Computed properties of Sc3RhGa2 (P4/mmm)

Sc3RhGa2 was modelled from Sc3PdGa2 (P4/mmm) by replacing Pd by Rh.

Method
We optimised the atoms and lattice with plane-wave r2SCAN in our DFT code, keeping the symmetry. For comparison we relaxed it with PBEsol (our DFT code).

Computing times, on virtual CPUs of a shared AMD EPYC server
Method | k-points | One run
r2SCAN (our DFT code) | 12×12×4 | 45 s on 1 CPU
PBEsol (our DFT code) | 12×12×4 | 28 s on 1 CPU
MS2 (GPAW) | 12×12×4 | not given
mBEEF (VASP) | 12×12×4 | not given
HSE06 (our DFT code) | 10×10×3 | 42 s on 4 CPUs
PBEsol+DMFT (w2dynamics) | 12×12×4 | not given
One run is the wall time to compute the 6-atom cell from scratch, at fixed geometry with those k-points, plus any analysis of its bands, orbitals and charges, which differs between methods. DMFT's k-points and times are for primitive cells, which can have fewer atoms, and one run covers its bands and all the iterations of its loop.

The plasma energy is the unscreened one, from the bands' slopes on the Fermi surface, which was sampled on a fine grid of its own, and not on the k-mesh. It is not the plasmon's energy, which is shifted by transitions between bands. Among metals that have been measured, Drude fits to optical data mostly come within 10% of such values for simple and noble metals. They are up to about 40% lower for transition metals and their compounds, and lower still for strongly correlated ones. The mean over directions is a root mean square. The resistivity is only the part that phonons cause in a perfect, ordered crystal, by the Boltzmann equation with harmonic phonons and no thermal expansion. In tests, half of 74 compounds measured 1.1 to 2 times r2SCAN's value, or 1.2 to 2.1 times PBEsol's, in part from their defects. A quarter measured more, carbides often several times as much, and a few about a third less than was computed. The mean over directions is the inverse of the mean conductivity, and is near a polycrystal's value. A review of the runs doubts the resistivity from phonons at 300 K (mean over directions) from r2SCAN (our DFT code) and PBEsol (our DFT code), as the k-mesh, or the interpolation on it, may be too coarse.

Structure
The crystal is tetragonal (P4/mmm). Its primitive cell in POSCAR format:
Sc3RhGa2
1.0
3.3125 0 0
0 3.3125 0
0 0 9.8176
Sc Ga Rh
3 2 1
Direct
0 0 0
0 0 0.3436
0 0 0.6564
0.5 0.5 0.1731
0.5 0.5 0.8269
0.5 0.5 0.5

Stability
At 0 K, r2SCAN finds no imaginary vibration in a supercell of 192 atoms.

Properties
Property | Method and value
Formation energy (eV/atom) | r2SCAN gives −0.807, PBEsol gives −0.766
Volume per atom (Å³) | r2SCAN gives 17.95, PBEsol gives 17.50
Resistivity from phonons at 300 K (mean over directions), in μΩ cm | r2SCAN gives 28.8, PBEsol gives 32.1
Drude plasma energy (mean over directions), in eV | r2SCAN gives 3.98, PBEsol gives 3.76

It has no band gap in r2SCAN. It has none in HSE06 either. Dynamical mean-field theory (PBEsol+DMFT in w2dynamics; U = 4.5 eV and J = 0.67 eV on Rh d) describes the paramagnet at 600 K. Such results depend on U and J. The paramagnet is a Fermi liquid. It has a mass enhancement of 1.0 and no large unscreened d moment.